Relaxed structures: KScZr2O6

Hydrostatic pressure was applied to KScZr2O6. The atoms and the lattice relaxed at each pressure.

KScZr2O6 (Pmm2), unstable to distortion according to a learned potential, relaxed in PBEsol (VASP):
{"group": "Pmm2", "cell": {"a": 3.581, "b": 7.91, "c": 4.997}, "sites": [["K", "1d", 0.5, 0.5, 0.3678], ["O", "1a", 0, 0, 0.031], ["O", "1b", 0, 0.5, 0.8251], ["O", "2g", 0, 0.1728, 0.4878], ["O", "2h", 0.5, 0.2355, 0.046], ["Sc", "1c", 0.5, 0, 0.2721], ["Zr", "2g", 0, 0.2429, 0.8582]]}

KScZr2O6 (Pmm2), unstable to distortion according to a learned potential, relaxed in vdW-DF2 (SIESTA):
{"group": "Pmm2", "cell": {"a": 3.697, "b": 8.095, "c": 5.145}, "sites": [["K", "1d", 0.5, 0.5, 0.3668], ["O", "1a", 0, 0, 0.035], ["O", "1b", 0, 0.5, 0.8272], ["O", "2g", 0, 0.1765, 0.4921], ["O", "2h", 0.5, 0.2349, 0.0419], ["Sc", "1c", 0.5, 0, 0.266], ["Zr", "2g", 0, 0.2441, 0.8585]]}

KScZr2O6 (Pmm2), at 3 GPa, relaxed in PBEsol (VASP):
{"group": "Pmm2", "cell": {"a": 3.502, "b": 7.872, "c": 4.971}, "sites": [["K", "1d", 0.5, 0.5, 0.3722], ["O", "1a", 0, 0, 0.026], ["O", "1b", 0, 0.5, 0.8084], ["O", "2g", 0, 0.1688, 0.4857], ["O", "2h", 0.5, 0.241, 0.0539], ["Sc", "1c", 0.5, 0, 0.2809], ["Zr", "2g", 0, 0.2435, 0.8566]]}

KScZr2O6 (Pmm2), at 3 GPa, relaxed in vdW-DF2 (SIESTA):
{"group": "Pmm2", "cell": {"a": 3.596, "b": 8.047, "c": 5.119}, "sites": [["K", "1d", 0.5, 0.5, 0.3721], ["O", "1a", 0, 0, 0.0294], ["O", "1b", 0, 0.5, 0.805], ["O", "2g", 0, 0.1707, 0.4899], ["O", "2h", 0.5, 0.2419, 0.0512], ["Sc", "1c", 0.5, 0, 0.2781], ["Zr", "2g", 0, 0.2446, 0.8565]]}

KScZr2O6 (Pmm2), at 6 GPa, relaxed in PBEsol (VASP):
{"group": "Pmm2", "cell": {"a": 3.447, "b": 7.838, "c": 4.942}, "sites": [["K", "1d", 0.5, 0.5, 0.374], ["O", "1a", 0, 0, 0.0223], ["O", "1b", 0, 0.5, 0.8001], ["O", "2g", 0, 0.167, 0.4837], ["O", "2h", 0.5, 0.2443, 0.0593], ["Sc", "1c", 0.5, 0, 0.286], ["Zr", "2g", 0, 0.244, 0.8558]]}

KScZr2O6 (Pmm2), at 6 GPa, relaxed in vdW-DF2 (SIESTA):
{"group": "Pmm2", "cell": {"a": 3.532, "b": 8.003, "c": 5.088}, "sites": [["K", "1d", 0.5, 0.5, 0.3741], ["O", "1a", 0, 0, 0.0255], ["O", "1b", 0, 0.5, 0.7947], ["O", "2g", 0, 0.1683, 0.4878], ["O", "2h", 0.5, 0.2459, 0.0569], ["Sc", "1c", 0.5, 0, 0.285], ["Zr", "2g", 0, 0.2451, 0.8556]]}

KScZr2O6 (Pmm2), at 12 GPa, relaxed in PBEsol (VASP):
{"group": "Pmm2", "cell": {"a": 3.364, "b": 7.778, "c": 4.889}, "sites": [["K", "1d", 0.5, 0.5, 0.376], ["O", "1a", 0, 0, 0.0167], ["O", "1b", 0, 0.5, 0.7904], ["O", "2g", 0, 0.1652, 0.4804], ["O", "2h", 0.5, 0.2485, 0.0672], ["Sc", "1c", 0.5, 0, 0.2923], ["Zr", "2g", 0, 0.2447, 0.8547]]}

KScZr2O6 (Pmm2), at 12 GPa, relaxed in r2SCAN (VASP):
{"group": "Pmm2", "cell": {"a": 3.397, "b": 7.812, "c": 4.907}, "sites": [["K", "1d", 0.5, 0.5, 0.3755], ["O", "1a", 0, 0, 0.0172], ["O", "1b", 0, 0.5, 0.7937], ["O", "2g", 0, 0.1667, 0.4814], ["O", "2h", 0.5, 0.2476, 0.0639], ["Sc", "1c", 0.5, 0, 0.2915], ["Zr", "2g", 0, 0.245, 0.8557]]}

KScZr2O6 (Pmm2), at 12 GPa, relaxed in vdW-DF2 (SIESTA):
{"group": "Pmm2", "cell": {"a": 3.439, "b": 7.929, "c": 5.031}, "sites": [["K", "1d", 0.5, 0.5, 0.3761], ["O", "1a", 0, 0, 0.0195], ["O", "1b", 0, 0.5, 0.7845], ["O", "2g", 0, 0.1662, 0.4841], ["O", "2h", 0.5, 0.2507, 0.065], ["Sc", "1c", 0.5, 0, 0.2927], ["Zr", "2g", 0, 0.2458, 0.8546]]}
